Relaxed structures from a DFT study of interstitial Cr in InP (F-43m)

They can include metastable forms and reference structures, such as a clean host or a free molecule. Learned potentials proposed many of the starting structures, and made any amorphous part.

A periodic cell (CrIn27P27, charge +4, atomic moments summing to 2.1 μB), relaxed in r2SCAN+rVV10:
55
Lattice="-8.8286 0 8.8286 0 8.8286 8.8286 -8.8286 8.8286 0" pbc="T T T"
In -2.915 2.933 0.026
In -0.059 0.071 0.077
In -5.885 5.897 0.188
In -2.893 0.069 2.866
In -0.037 2.924 2.905
In -5.88 2.955 2.959
In -8.811 5.88 2.968
In -2.949 5.873 2.965
In -5.887 8.814 2.976
P -4.415 4.399 4.422
P -7.353 7.332 4.427
P -10.297 10.291 4.442
In -5.887 0.162 5.887
In -8.808 2.951 5.889
In -2.955 2.952 5.885
In -11.605 5.899 5.871
In -5.88 5.884 5.887
In -0.166 5.903 5.899
In -8.819 8.817 5.879
In -2.946 8.817 5.897
In -5.885 11.622 5.886
P -7.348 4.4 7.353
P -4.412 7.335 7.355
P -10.283 7.366 7.386
P -13.212 10.305 7.384
P -7.379 10.267 7.372
P -10.315 13.206 7.375
In -5.884 2.952 8.812
In -8.816 5.874 8.806
In -2.952 5.881 8.809
In -11.761 8.843 8.844
In -5.879 8.818 8.802
In -8.827 11.774 8.832
P -10.299 4.434 10.299
P -13.206 7.37 10.34
P -7.391 7.373 10.266
P -16.139 10.296 10.318
P -10.303 10.304 10.299
P -4.452 10.3 10.284
P -13.218 13.208 10.274
P -7.376 13.206 10.329
P -10.296 16.134 10.306
In -5.887 5.894 11.585
In -8.84 8.85 11.752
In -11.772 11.774 11.771
P -10.314 7.372 13.214
P -13.214 10.265 13.234
P -7.382 10.305 13.215
P -10.277 13.202 13.23
P -16.112 13.296 13.31
P -13.308 16.093 13.306
Cr -14.714 14.718 14.712
P -13.31 13.296 16.132
P -16.108 16.09 16.133
P -10.299 10.295 16.162

A periodic cell (CrIn27P27, charge +4, atomic moments summing to 3.3 μB), relaxed in r2SCAN+rVV10:
55
Lattice="-8.8286 0 8.8286 0 8.8286 8.8286 -8.8286 8.8286 0" pbc="T T T"
In -2.916 2.937 0.027
In -0.059 0.062 0.055
In -5.884 5.889 0.169
In -2.889 0.062 2.884
In -0.036 2.932 2.904
In -5.877 2.955 2.963
In -8.806 5.886 2.964
In -2.957 5.879 2.961
In -5.891 8.818 2.961
P -4.415 4.401 4.425
P -7.349 7.337 4.425
P -10.291 10.293 4.448
In -5.887 0.148 5.886
In -8.806 2.953 5.889
In -2.958 2.954 5.887
In -11.602 5.887 5.887
In -5.881 5.891 5.89
In -0.169 5.891 5.885
In -8.811 8.819 5.883
In -2.955 8.821 5.894
In -5.883 11.628 5.887
P -7.349 4.401 7.353
P -4.413 7.338 7.356
P -10.274 7.368 7.387
P -13.217 10.298 7.382
P -7.373 10.267 7.38
P -10.32 13.206 7.38
In -5.888 2.952 8.811
In -8.809 5.88 8.812
In -2.957 5.888 8.815
In -11.761 8.84 8.84
In -5.875 8.821 8.815
In -8.829 11.774 8.833
P -10.3 4.437 10.298
P -13.212 7.368 10.328
P -7.386 7.374 10.275
P -16.153 10.292 10.308
P -10.303 10.298 10.297
P -4.441 10.296 10.295
P -13.223 13.206 10.278
P -7.373 13.202 10.327
P -10.294 16.136 10.306
In -5.886 5.894 11.601
In -8.843 8.848 11.756
In -11.769 11.775 11.769
P -10.323 7.372 13.214
P -13.221 10.266 13.225
P -7.378 10.299 13.217
P -10.273 13.202 13.225
P -16.123 13.28 13.307
P -13.281 16.099 13.295
Cr -14.717 14.746 14.706
P -13.295 13.281 16.133
P -16.134 16.097 16.146
P -10.303 10.296 16.157

A periodic cell (CrIn27P27, charge +2, atomic moments summing to 3.3 μB), relaxed in r2SCAN+rVV10:
55
Lattice="-8.8286 0 8.8286 0 8.8286 8.8286 -8.8286 8.8286 0" pbc="T T T"
In -5.882 5.882 0.113
In -2.894 0.065 2.893
In -5.867 2.944 2.938
In -8.809 5.874 2.942
In -2.936 5.854 2.939
In -5.881 8.79 2.941
P -4.402 4.393 4.408
P -7.343 7.326 4.41
P -10.273 10.29 4.43
In -5.874 0.148 5.877
In -8.808 2.943 5.881
In -2.935 2.943 5.872
In -11.64 5.879 5.868
In -5.872 5.866 5.875
In -0.104 5.883 5.883
In -8.811 8.794 5.87
In -2.937 8.79 5.882
In -5.874 11.605 5.875
P -7.34 4.394 7.346
P -4.405 7.327 7.346
P -10.273 7.347 7.371
P -7.366 10.248 7.368
P -13.201 10.3 7.376
P -10.297 13.207 7.365
In -11.751 2.93 8.824
In -5.878 2.942 8.813
In -8.809 5.857 8.811
In -2.939 5.874 8.81
In -11.749 8.813 8.83
In -5.867 8.795 8.809
In -8.818 11.748 8.819
In -8.856 0.06 8.858
P -10.286 4.403 10.289
P -13.206 7.348 10.308
P -7.368 7.351 10.274
P -16.146 10.285 10.303
P -10.29 10.288 10.292
P -4.428 10.29 10.275
P -13.212 13.206 10.279
P -7.363 13.205 10.304
P -10.288 16.152 10.292
In -5.866 5.884 11.64
In -8.822 2.932 11.75
In -8.827 8.818 11.75
In -11.762 11.747 11.764
P -10.301 7.349 13.209
P -13.21 10.243 13.214
P -7.371 10.302 13.205
P -10.274 13.204 13.216
P -16.125 13.236 13.282
P -13.246 16.15 13.253
Cr -14.693 14.767 14.703
P -10.299 10.287 16.149
P -13.28 13.237 16.131
P -16.15 16.147 16.159

A periodic cell (CrIn27P27, atomic moments summing to 3.2 μB), relaxed in r2SCAN+rVV10:
55
Lattice="-8.8286 0 8.8286 0 8.8286 8.8286 -8.8286 8.8286 0" pbc="T T T"
In -0.028 0.035 0.017
In -5.895 5.889 0.08
In -2.937 0.032 2.922
In -5.887 2.944 2.944
In -8.83 5.89 2.943
In -2.948 5.882 2.944
In -5.897 8.82 2.939
P -4.422 4.414 4.418
P -7.36 7.352 4.416
P -10.293 10.306 4.422
In -5.889 0.081 5.89
In -8.832 2.944 5.891
In -2.946 2.95 5.879
In -11.686 5.889 5.883
In -5.888 5.891 5.889
In -0.064 5.891 5.898
In -8.833 8.826 5.878
In -2.932 8.818 5.897
In -5.875 11.634 5.898
P -7.358 4.414 7.355
P -10.288 7.366 7.368
P -4.412 7.35 7.362
P -13.228 10.311 7.374
P -7.372 10.264 7.38
P -10.307 13.227 7.37
In -5.894 2.949 8.829
In -8.83 5.883 8.831
In -2.944 5.886 8.831
In -11.771 8.825 8.832
In -5.877 8.815 8.846
In -8.825 11.77 8.831
P -10.31 4.423 10.295
P -13.235 7.362 10.311
P -7.37 7.352 10.301
P -16.179 10.305 10.311
P -10.3 10.295 10.301
P -4.428 10.309 10.293
P -13.234 13.227 10.298
P -7.37 13.231 10.313
P -10.303 16.175 10.303
In -5.881 5.888 11.717
In -8.834 2.972 11.766
In -8.833 8.828 11.771
In -11.77 11.769 11.775
P -10.305 7.353 13.234
P -13.225 10.263 13.227
P -7.373 10.308 13.233
P -10.289 13.231 13.231
P -16.14 13.227 13.3
P -13.236 16.188 13.258
Cr -14.705 14.687 14.735
P -13.297 13.264 16.126
P -10.315 10.312 16.18
P -16.185 16.194 16.196
In -11.795 11.804 17.645

A periodic cell (CrIn27P27, charge -2, atomic moments summing to 3.1 μB), relaxed in r2SCAN+rVV10:
55
Lattice="-8.8286 0 8.8286 0 8.8286 8.8286 -8.8286 8.8286 0" pbc="T T T"
In -5.992 8.788 2.84
In -0.107 2.927 2.888
In -3.007 5.88 2.873
P -7.46 7.286 4.303
P -4.469 4.392 4.367
P -10.344 10.256 4.363
In -3.005 2.886 5.831
In -0.113 5.842 5.79
In -5.961 5.88 5.828
In -8.846 8.814 5.809
In -6.015 11.778 5.799
In -10.672 5.616 6.99
P -7.444 4.43 7.321
P -4.496 7.37 7.284
P -13.292 10.249 7.323
P -7.36 10.255 7.304
P -10.363 13.19 7.297
P -9.731 7.802 7.929
In -5.942 2.922 8.726
In -3.042 5.842 8.718
In -0.112 8.827 8.716
In -6.033 14.658 8.703
In -11.845 8.812 8.827
In -8.912 11.663 8.758
In -5.917 8.827 8.853
In -8.487 5.911 9.177
P -10.344 4.432 10.214
P -13.361 7.282 10.199
P -16.287 10.289 10.203
P -13.338 13.226 10.168
P -7.443 13.177 10.211
P -10.413 16.175 10.187
P -10.361 10.256 10.317
P -4.412 10.31 10.281
P -7.028 7.349 10.635
In -8.943 14.667 11.618
In -11.867 11.785 11.662
In -5.945 11.755 11.712
In -8.808 8.825 11.751
In -3.027 8.776 11.767
In -14.366 14.587 12.119
P -13.376 10.296 13.119
P -16.319 13.23 13.146
P -10.37 13.225 13.078
P -10.381 7.37 13.168
P -7.369 10.306 13.249
P -12.846 16.263 13.631
Cr -12.472 13.989 13.992
In -5.882 8.768 14.634
In -11.894 8.857 14.6
In -8.935 11.805 14.611
P -10.405 10.31 16.08
P -13.404 13.222 16.091
P -16.298 16.173 16.073
In -11.877 11.809 17.543

A periodic cell (CrIn27P27, charge -1, atomic moments summing to 2.7 μB), relaxed in r2SCAN+rVV10:
55
Lattice="-8.8286 0 8.8286 0 8.8286 8.8286 -8.8286 8.8286 0" pbc="T T T"
In -5.912 5.875 0.044
In -2.928 0.052 2.942
In -8.83 5.896 2.943
In -5.889 8.814 2.929
P -4.42 4.416 4.418
P -7.359 7.36 4.415
P -10.281 10.323 4.433
In -5.895 0.06 5.884
In -8.836 2.952 5.887
In -2.941 2.952 5.891
In -11.712 5.873 5.874
In -5.889 5.896 5.889
In -0.048 5.88 5.903
In -8.842 8.817 5.888
In -2.929 8.819 5.892
In -5.884 11.591 5.89
P -7.356 4.415 7.36
P -10.303 7.35 7.365
P -4.412 7.359 7.364
P -7.385 10.248 7.392
P -13.238 10.312 7.365
P -10.311 13.245 7.375
In -8.833 5.885 8.839
In -11.779 8.823 8.824
In -14.709 11.78 8.838
In -8.832 11.778 8.827
In -11.764 14.729 8.839
In -8.839 0.055 8.852
In -5.884 8.813 8.853
P -10.3 4.41 10.307
P -13.246 7.346 10.291
P -7.36 7.343 10.314
P -16.173 10.324 10.322
P -10.305 10.292 10.297
P -4.427 10.316 10.29
P -13.224 13.245 10.293
P -7.38 13.242 10.309
P -10.299 16.202 10.308
In -5.861 5.876 11.738
In -11.774 5.887 11.766
In -8.835 8.824 11.769
In -17.63 11.809 11.802
In -11.773 11.779 11.772
In -5.894 11.781 11.766
P -10.301 7.349 13.238
P -13.214 10.249 13.213
P -7.375 10.312 13.23
P -10.29 13.24 13.224
P -13.228 16.207 13.247
P -16.121 13.223 13.318
Cr -14.71 14.618 14.721
P -13.314 13.233 16.107
P -10.319 10.32 16.181
P -16.203 16.212 16.195
In -11.806 11.818 17.635

A periodic cell (CrIn27P27, charge +1, atomic moments summing to 3.8 μB), relaxed in r2SCAN+rVV10:
55
Lattice="-8.8286 0 8.8286 0 8.8286 8.8286 -8.8286 8.8286 0" pbc="T T T"
In -5.89 5.876 0.074
In -2.908 0.026 2.91
In -2.939 5.859 2.939
In -5.878 8.802 2.936
P -4.404 4.39 4.409
P -7.34 7.328 4.405
P -10.278 10.289 4.422
In -5.873 0.086 5.874
In -8.816 2.936 5.882
In -11.674 5.88 5.867
In -5.872 5.864 5.875
In -0.072 5.874 5.886
In -8.806 8.802 5.866
In -2.934 8.801 5.881
In -5.874 11.666 5.873
In -11.76 11.764 5.876
P -7.338 4.391 7.346
P -4.4 7.327 7.345
P -10.268 7.349 7.362
P -13.21 10.296 7.367
P -7.352 10.259 7.36
P -10.296 13.211 7.369
In -8.839 0.026 8.838
In -11.757 2.93 8.825
In -8.807 5.857 8.812
In -11.754 8.81 8.82
In -5.861 8.8 8.813
In -8.814 11.745 8.817
In -14.702 11.761 8.819
In -11.76 14.706 8.82
P -10.289 4.405 10.291
P -13.216 7.346 10.301
P -7.359 7.35 10.275
P -16.16 10.287 10.301
P -10.285 10.278 10.287
P -4.418 10.29 10.284
P -13.211 13.21 10.282
P -7.366 13.211 10.303
P -10.287 16.167 10.29
In -5.866 5.875 11.678
In -8.82 8.813 11.757
In -11.754 11.746 11.758
In -17.654 11.757 11.756
In -5.875 11.765 11.765
In -8.819 14.708 11.765
P -10.3 7.347 13.217
P -13.216 10.261 13.22
P -7.367 10.298 13.216
P -10.279 13.211 13.217
P -13.232 16.178 13.232
P -16.154 13.243 13.253
Cr -14.692 14.736 14.709
P -10.299 10.289 16.163
P -13.253 13.246 16.155
P -16.173 16.178 16.172

A periodic cell (CrIn27P27, charge +3, atomic moments summing to 2.7 μB), relaxed in r2SCAN+rVV10:
55
Lattice="-8.8286 0 8.8286 0 8.8286 8.8286 -8.8286 8.8286 0" pbc="T T T"
In -2.916 2.936 0.027
In -0.062 0.069 0.057
In -5.88 5.891 0.17
In -2.884 0.069 2.88
In -0.036 2.931 2.903
In -5.874 2.95 2.961
In -8.804 5.879 2.966
In -2.959 5.87 2.963
In -5.891 8.802 2.967
P -4.415 4.403 4.423
P -7.348 7.335 4.427
P -10.286 10.293 4.452
In -5.885 0.162 5.885
In -8.809 2.95 5.894
In -2.956 2.953 5.884
In -11.601 5.888 5.89
In -5.881 5.874 5.889
In -0.169 5.896 5.879
In -8.808 8.804 5.885
In -2.96 8.807 5.893
In -5.884 11.617 5.887
P -7.35 4.404 7.355
P -4.417 7.34 7.355
P -10.275 7.373 7.392
P -13.214 10.304 7.386
P -7.374 10.27 7.38
P -10.315 13.212 7.377
In -5.891 2.951 8.813
In -8.81 5.869 8.812
In -2.96 5.882 8.81
In -11.757 8.834 8.845
In -5.876 8.808 8.811
In -8.826 11.767 8.83
P -10.301 4.44 10.3
P -13.209 7.374 10.328
P -7.39 7.38 10.275
P -16.15 10.291 10.313
P -10.303 10.313 10.298
P -4.442 10.296 10.291
P -13.224 13.211 10.281
P -7.369 13.207 10.324
P -10.295 16.135 10.304
In -5.89 5.897 11.599
In -8.847 8.844 11.752
In -11.773 11.767 11.773
P -10.323 7.38 13.209
P -13.221 10.269 13.225
P -7.382 10.306 13.216
P -10.275 13.206 13.227
P -16.116 13.285 13.312
P -13.281 16.104 13.297
Cr -14.717 14.758 14.704
P -13.301 13.286 16.127
P -16.13 16.102 16.144
P -10.309 10.295 16.154

A periodic cell (CrIn64P64, charge +2, atomic moments summing to 3.3 μB), relaxed in r2SCAN+rVV10:
129
Lattice="-11.7714 0 11.7714 0 11.7714 11.7714 -11.7714 11.7714 0" pbc="T T T"
In -0.027 0.055 0.028
In -2.947 2.942 0.009
In -5.87 5.866 0.016
In -8.829 8.831 0.132
In -2.942 0.005 2.942
In -5.875 2.943 2.936
In -0.01 2.942 2.948
In -2.942 5.871 2.942
In -8.819 5.871 2.961
In -11.773 8.827 2.96
In -5.873 8.813 2.964
In -8.83 11.769 2.964
P -4.416 4.406 4.416
P -7.356 7.349 4.418
P -10.297 10.29 4.419
P -13.24 13.229 4.417
In -5.857 0.056 5.854
In -2.936 2.943 5.875
In -8.824 2.967 5.873
In -11.77 5.889 5.887
In -5.885 5.882 5.885
In -0.014 5.867 5.868
In -14.697 8.827 5.884
In -8.827 8.821 5.891
In -2.962 8.813 5.873
In -11.769 11.761 5.888
In -5.89 11.759 5.89
In -8.835 14.685 5.877
P -7.357 4.412 7.357
P -4.417 7.349 7.356
P -10.299 7.35 7.357
P -13.238 10.29 7.359
P -7.357 10.29 7.357
P -16.178 13.241 7.374
P -10.299 13.229 7.358
P -13.237 16.18 7.365
In -8.828 0.163 8.827
In -11.782 2.967 8.832
In -5.873 2.967 8.824
In -14.696 5.871 8.838
In -8.828 5.888 8.828
In -2.96 5.872 8.818
In -17.526 8.83 8.827
In -11.766 8.821 8.83
In -5.891 8.821 8.826
In -0.128 8.831 8.827
In -14.693 11.768 8.826
In -8.828 11.758 8.828
In -2.963 11.769 8.83
In -11.78 14.686 8.821
In -5.877 14.686 8.835
In -8.829 17.508 8.827
P -10.298 4.412 10.298
P -13.239 7.349 10.3
P -7.356 7.35 10.299
P -16.158 10.31 10.326
P -10.299 10.29 10.299
P -4.418 10.29 10.297
P -13.242 13.233 10.305
P -7.358 13.229 10.299
P -19.1 13.266 10.328
P -10.322 16.145 10.322
P -16.182 16.184 10.308
P -13.264 19.099 10.313
In -8.832 2.967 11.783
In -11.77 5.881 11.77
In -5.886 5.889 11.769
In -14.694 8.812 11.783
In -8.83 8.821 11.765
In -2.959 8.827 11.771
In -17.643 11.772 11.785
In -11.767 11.76 11.765
In -5.888 11.761 11.768
In -14.712 14.709 11.77
In -8.822 14.686 11.779
In -11.777 17.642 11.776
P -13.24 4.407 13.241
P -10.3 7.349 13.239
P -16.185 7.354 13.243
P -13.242 10.299 13.242
P -7.359 10.29 13.238
P -22.053 13.242 13.25
P -16.179 13.243 13.249
P -10.306 13.233 13.241
P -4.416 13.229 13.239
P -19.119 16.184 13.245
P -13.246 16.176 13.246
P -7.365 16.178 13.239
P -16.182 19.122 13.244
P -13.232 22.054 13.233
P -19.102 10.311 13.271
P -10.314 19.097 13.265
In -8.838 5.871 14.695
In -11.783 8.813 14.692
In -5.884 8.827 14.696
In -14.714 11.765 14.713
In -8.826 11.77 14.691
In -17.658 14.708 14.716
In -11.771 14.709 14.711
In -14.714 17.652 14.713
P -13.242 7.354 16.185
P -16.185 10.299 16.186
P -10.326 10.312 16.157
P -19.122 13.232 16.186
P -13.249 13.244 16.178
P -7.374 13.243 16.177
P -22.062 16.178 16.189
P -16.182 16.176 16.181
P -10.309 16.184 16.183
P -19.113 19.098 16.162
P -13.245 19.121 16.183
P -16.194 22.053 16.194
In -8.827 8.832 17.523
In -11.785 11.773 17.641
In -14.717 14.709 17.657
In -17.652 17.641 17.651
P -13.269 10.312 19.101
P -16.185 13.233 19.122
P -10.328 13.267 19.099
P -19.106 16.144 19.106
P -13.245 16.184 19.119
P -16.163 19.097 19.113
P -19.147 22.047 19.146
P -22.036 19.134 19.161
Cr -20.593 20.657 20.598
P -19.162 19.133 22.039
P -13.248 13.241 22.053
P -16.189 16.179 22.063
P -22.049 22.045 22.052

A periodic cell (CrIn64P64, charge +2, atomic moments summing to 3.3 μB), relaxed in r2SCAN+rVV10:
129
Lattice="-11.7714 0 11.7714 0 11.7714 11.7714 -11.7714 11.7714 0" pbc="T T T"
In -0.012 -0.001 0.012
In -2.94 2.936 0.007
In -5.837 5.844 0.033
In -8.811 8.81 0.136
In -2.938 0.01 2.938
In -5.881 2.94 2.945
In -0.006 2.936 2.94
In -2.944 5.874 2.945
In -8.826 5.878 2.961
In -11.781 8.835 2.964
In -5.882 8.821 2.964
In -8.836 11.779 2.966
P -4.42 4.415 4.419
P -7.359 7.354 4.419
P -10.298 10.297 4.422
P -13.241 13.243 4.423
In -5.839 0.011 5.84
In -0.034 5.843 5.838
In -2.945 2.94 5.881
In -8.826 2.956 5.886
In -11.762 5.884 5.889
In -5.889 5.884 5.888
In -14.686 8.828 5.879
In -8.827 8.823 5.891
In -2.964 8.821 5.882
In -11.768 11.767 5.889
In -5.888 11.762 5.888
In -8.831 14.689 5.883
P -7.36 4.419 7.359
P -10.298 7.356 7.357
P -4.419 7.354 7.358
P -13.235 10.296 7.359
P -7.356 10.293 7.355
P -16.191 13.234 7.37
P -10.296 13.233 7.361
P -13.24 16.186 7.371
In -8.817 0.105 8.817
In -11.78 2.958 8.839
In -5.886 2.956 8.825
In -14.69 5.875 8.831
In -8.83 5.89 8.829
In -2.962 5.878 8.826
In -17.512 8.818 8.836
In -11.763 8.823 8.829
In -5.891 8.823 8.827
In -0.138 8.81 8.811
In -14.687 11.775 8.825
In -8.827 11.755 8.827
In -2.966 11.779 8.836
In -11.772 14.69 8.823
In -5.883 14.689 8.832
In -8.827 17.526 8.827
P -10.301 4.421 10.301
P -13.237 7.355 10.298
P -7.357 7.356 10.298
P -16.154 10.32 10.323
P -10.3 10.295 10.299
P -4.423 10.296 10.299
P -13.238 13.242 10.306
P -7.361 13.233 10.296
P -19.116 13.264 10.322
P -16.184 16.177 10.304
P -10.32 16.16 10.319
P -13.272 19.108 10.326
In -8.839 2.958 11.78
In -11.772 5.883 11.772
In -5.889 5.884 11.762
In -14.689 8.819 11.779
In -8.829 8.823 11.763
In -2.964 8.835 11.781
In -17.652 11.776 11.779
In -11.766 11.764 11.767
In -5.888 11.767 11.768
In -14.713 14.707 11.773
In -8.824 14.691 11.773
In -11.78 17.645 11.78
P -13.245 4.417 13.245
P -16.184 7.37 13.245
P -10.299 7.355 13.237
P -13.24 10.305 13.241
P -7.359 10.296 13.235
P -22.068 13.237 13.243
P -16.179 13.239 13.245
P -10.306 13.242 13.239
P -4.423 13.243 13.242
P -19.12 16.181 13.24
P -13.245 16.175 13.245
P -7.371 16.187 13.239
P -16.186 19.115 13.24
P -13.246 22.065 13.246
P -19.109 10.322 13.275
P -10.326 19.109 13.272
In -8.831 5.875 14.69
In -11.778 8.819 14.69
In -5.88 8.828 14.687
In -14.713 11.765 14.714
In -8.825 11.774 14.688
In -17.654 14.707 14.711
In -11.773 14.707 14.714
In -14.712 17.651 14.712
P -13.245 7.37 16.184
P -16.185 10.301 16.185
P -10.323 10.32 16.154
P -19.12 13.242 16.188
P -13.245 13.239 16.18
P -7.371 13.234 16.191
P -22.056 16.18 16.183
P -16.178 16.174 16.178
P -10.304 16.177 16.183
P -19.104 19.104 16.159
P -13.24 19.115 16.186
P -16.175 22.052 16.175
In -8.837 8.817 17.513
In -17.645 17.639 17.645
In -11.779 11.776 17.653
In -14.711 14.707 17.654
P -13.276 10.322 19.109
P -16.188 13.242 19.12
P -10.322 13.264 19.116
P -19.108 16.161 19.108
P -13.24 16.181 19.119
P -22.062 19.146 19.148
P -16.159 19.105 19.104
P -19.161 22.027 19.16
Cr -20.593 20.567 20.591
P -22.052 22.026 22.05
P -13.244 13.237 22.068
P -16.182 16.18 22.056
P -19.148 19.147 22.06

A periodic cell (CrIn64P64, charge +1, atomic moments summing to 3.8 μB), relaxed in r2SCAN+rVV10:
129
Lattice="-11.7714 0 11.7714 0 11.7714 11.7714 -11.7714 11.7714 0" pbc="T T T"
In -0.025 0.029 0.024
In -2.946 2.945 0.005
In -5.866 5.867 0.02
In -8.833 8.829 0.099
In -2.943 0.007 2.943
In -5.881 2.945 2.941
In -0.005 2.945 2.945
In -2.943 5.881 2.943
In -8.826 5.88 2.954
In -11.779 8.832 2.955
In -5.881 8.823 2.955
In -8.833 11.775 2.955
P -4.414 4.414 4.415
P -7.358 7.353 4.417
P -10.299 10.296 4.417
P -13.24 13.24 4.417
In -5.861 0.03 5.861
In -2.94 2.945 5.881
In -8.827 2.956 5.879
In -11.771 5.888 5.887
In -5.887 5.884 5.886
In -0.02 5.868 5.865
In -14.704 8.832 5.88
In -8.829 8.826 5.889
In -2.956 8.823 5.88
In -11.771 11.768 5.886
In -5.889 11.767 5.888
In -8.833 14.7 5.88
P -7.357 4.413 7.358
P -10.3 7.353 7.357
P -4.416 7.353 7.358
P -13.24 10.296 7.358
P -7.357 10.295 7.358
P -16.181 13.245 7.365
P -10.299 13.236 7.358
P -13.241 16.184 7.364
In -8.829 0.105 8.828
In -11.779 2.956 8.832
In -5.879 2.956 8.826
In -14.704 5.879 8.832
In -8.829 5.887 8.829
In -2.953 5.879 8.826
In -17.559 8.83 8.825
In -11.768 8.826 8.828
In -5.889 8.826 8.829
In -0.098 8.829 8.831
In -14.701 11.775 8.824
In -8.828 11.765 8.829
In -2.956 11.775 8.832
In -11.776 14.7 8.824
In -5.88 14.7 8.833
In -8.829 17.558 8.828
P -10.3 4.414 10.3
P -13.241 7.354 10.299
P -7.357 7.353 10.3
P -16.165 10.313 10.316
P -10.299 10.295 10.3
P -4.417 10.296 10.3
P -13.241 13.239 10.303
P -7.357 13.237 10.3
P -19.111 13.261 10.318
P -16.184 16.184 10.305
P -10.314 16.162 10.315
P -13.261 19.111 10.317
In -8.831 2.956 11.778
In -11.771 5.884 11.771
In -5.886 5.888 11.771
In -14.701 8.823 11.777
In -8.828 8.826 11.768
In -2.954 8.832 11.778
In -17.651 11.774 11.777
In -11.768 11.768 11.768
In -5.886 11.768 11.771
In -14.714 14.711 11.77
In -8.823 14.7 11.777
In -11.776 17.648 11.775
P -13.242 4.413 13.242
P -16.184 7.361 13.245
P -10.299 7.353 13.241
P -13.241 10.301 13.242
P -7.357 10.295 13.241
P -22.064 13.245 13.247
P -16.182 13.242 13.246
P -10.302 13.239 13.242
P -4.417 13.241 13.241
P -19.123 16.184 13.244
P -13.245 16.179 13.245
P -7.364 16.184 13.243
P -16.184 19.124 13.244
P -13.245 22.066 13.245
P -19.113 10.312 13.262
P -10.318 19.111 13.262
In -8.831 5.879 14.703
In -11.776 8.823 14.701
In -5.879 8.832 14.703
In -14.714 11.768 14.714
In -8.824 11.775 14.701
In -17.657 14.711 14.714
In -11.771 14.712 14.713
In -14.714 17.655 14.714
P -13.244 7.362 16.184
P -16.187 10.301 16.186
P -10.316 10.313 16.166
P -19.126 13.239 16.186
P -13.247 13.243 16.182
P -7.365 13.246 16.182
P -22.065 16.183 16.186
P -16.183 16.179 16.183
P -10.306 16.185 16.185
P -19.112 19.111 16.168
P -13.244 19.124 16.185
P -16.184 22.066 16.185
In -8.826 8.83 17.559
In -11.778 11.775 17.65
In -14.715 14.712 17.657
In -17.652 17.649 17.652
P -13.263 10.313 19.112
P -16.187 13.239 19.125
P -10.319 13.261 19.111
P -19.114 16.162 19.114
P -13.244 16.185 19.124
P -22.067 19.131 19.133
P -16.167 19.111 19.112
P -19.127 22.076 19.126
Cr -20.592 20.615 20.605
P -13.248 13.245 22.064
P -16.186 16.183 22.065
P -19.132 19.129 22.069
P -22.074 22.074 22.073

A periodic cell (CrIn27P27, charge +3, net moment 3 μB), relaxed in HSE06:
55
Lattice="-8.8286 0 8.8286 0 8.8286 8.8286 -8.8286 8.8286 0" pbc="T T T"
In -2.916 2.936 0.027
In -0.062 0.069 0.057
In -5.88 5.891 0.17
In -2.884 0.069 2.88
In -0.036 2.931 2.903
In -5.874 2.95 2.961
In -8.804 5.879 2.966
In -2.959 5.87 2.963
In -5.891 8.802 2.967
P -4.415 4.403 4.423
P -7.348 7.335 4.427
P -10.286 10.293 4.452
In -5.885 0.162 5.885
In -8.809 2.95 5.894
In -2.956 2.953 5.884
In -11.601 5.888 5.89
In -5.881 5.874 5.889
In -0.169 5.896 5.879
In -8.808 8.804 5.885
In -2.96 8.807 5.893
In -5.884 11.617 5.887
P -7.35 4.404 7.355
P -4.417 7.34 7.355
P -10.275 7.373 7.392
P -13.214 10.304 7.386
P -7.374 10.27 7.38
P -10.315 13.212 7.377
In -5.891 2.951 8.813
In -8.81 5.869 8.812
In -2.96 5.882 8.81
In -11.757 8.834 8.845
In -5.876 8.808 8.811
In -8.826 11.767 8.83
P -10.301 4.44 10.3
P -13.209 7.374 10.328
P -7.39 7.38 10.275
P -16.15 10.291 10.313
P -10.303 10.313 10.298
P -4.442 10.296 10.291
P -13.224 13.211 10.281
P -7.369 13.207 10.324
P -10.295 16.135 10.304
In -5.89 5.897 11.599
In -8.847 8.844 11.752
In -11.773 11.767 11.773
P -10.323 7.38 13.209
P -13.221 10.269 13.225
P -7.382 10.306 13.216
P -10.275 13.206 13.227
P -16.116 13.285 13.312
P -13.281 16.104 13.297
Cr -14.717 14.758 14.704
P -13.301 13.286 16.127
P -16.13 16.102 16.144
P -10.309 10.295 16.154

A periodic cell (CrIn27P27, charge +2, net moment 4 μB), relaxed in HSE06:
55
Lattice="-8.8286 0 8.8286 0 8.8286 8.8286 -8.8286 8.8286 0" pbc="T T T"
In -0.028 0.059 0.032
In -2.917 2.919 0.004
In -5.879 5.879 0.117
In -2.89 0.06 2.891
In -5.866 2.945 2.938
In -8.809 5.875 2.944
In -2.937 5.853 2.942
In -5.879 8.793 2.945
P -4.405 4.396 4.41
P -7.341 7.327 4.409
P -10.275 10.287 4.43
In -5.874 0.157 5.876
In -8.81 2.943 5.882
In -2.935 2.945 5.87
In -11.634 5.879 5.872
In -5.874 5.867 5.876
In -0.11 5.879 5.88
In -8.807 8.793 5.869
In -2.94 8.793 5.881
In -5.876 11.609 5.876
P -7.339 4.394 7.344
P -4.403 7.327 7.344
P -10.268 7.351 7.373
P -7.367 10.25 7.37
P -13.2 10.307 7.376
P -10.301 13.208 7.367
In -5.879 2.943 8.813
In -8.807 5.855 8.809
In -2.94 5.875 8.81
In -11.751 8.813 8.829
In -5.867 8.794 8.807
In -8.818 11.75 8.82
P -10.286 4.404 10.289
P -13.206 7.349 10.312
P -7.369 7.354 10.27
P -16.146 10.286 10.303
P -10.288 10.285 10.289
P -4.427 10.286 10.279
P -13.211 13.206 10.277
P -7.364 13.207 10.307
P -10.287 16.153 10.291
In -5.868 5.882 11.633
In -8.829 2.92 11.745
In -8.827 8.816 11.751
In -11.759 11.747 11.76
P -10.305 7.351 13.21
P -13.21 10.251 13.214
P -7.372 10.307 13.204
P -10.274 13.205 13.216
P -16.133 13.23 13.27
P -13.25 16.147 13.255
Cr -14.697 14.767 14.703
P -13.268 13.231 16.139
P -10.298 10.286 16.151
P -16.149 16.146 16.156
